Relaxed structures: Fe

Films of Fe with (001) faces were cut to different thicknesses. Each has the bulk's composition, and bare surfaces. The in-plane lattice was held at the bulk's, and all atoms relaxed.

The (001) surface of Fe (Fm-3m), 5.2 Å film, spin-polarized, not the ground state, relaxed in PBE (GPAW):
3
Lattice="2.4714 0 0 0 2.4714 0 0 0 16.4786" pbc="T T F"
Fe 1.236 1.236 6.299
Fe 0 0 8.239
Fe 1.236 1.236 10.18
